Relaxed structures: V4Cr5

Films of V4Cr5 were cut with (100) or (110) faces. Each has the bulk's composition, and bare surfaces. The in-plane lattice was held at the bulk's, and all atoms relaxed.

The (100) surface of V4Cr5 (I4/mmm), 8.6 Å film, relaxed in r2SCAN:
18
Lattice="8.6831 0 0 0 2.881 0 0 0 20.3038" pbc="T T F"
V 0 0 6.603
Cr 3.268 0 6.613
Cr 5.415 0 6.613
V 1.512 1.44 7.923
V 7.171 1.44 7.923
Cr 4.342 1.44 8.105
V 0 0 9.419
Cr 2.883 0 9.442
Cr 5.801 0 9.442
Cr 1.459 1.44 10.861
V 4.342 1.44 10.884
Cr 7.224 1.44 10.861
Cr 0 0 12.199
V 2.829 0 12.381
V 5.854 0 12.381
Cr 1.074 1.44 13.69
V 4.342 1.44 13.701
Cr 7.609 1.44 13.69

The (100) surface of V4Cr5 (I4/mmm), 8.6 Å film, relaxed in PBEsol:
18
Lattice="8.6249 0 0 0 2.8642 0 0 0 20.3038" pbc="T T F"
V 0 0 6.608
Cr 3.232 0 6.642
Cr 5.392 0 6.642
V 1.5 1.432 7.929
V 7.125 1.432 7.929
Cr 4.312 1.432 8.14
V 0 0 9.4
Cr 2.864 0 9.449
Cr 5.761 0 9.449
Cr 1.448 1.432 10.855
V 4.312 1.432 10.904
Cr 7.177 1.432 10.855
Cr 0 0 12.164
V 2.812 0 12.375
V 5.813 0 12.375
Cr 1.08 1.432 13.662
V 4.312 1.432 13.695
Cr 7.545 1.432 13.662
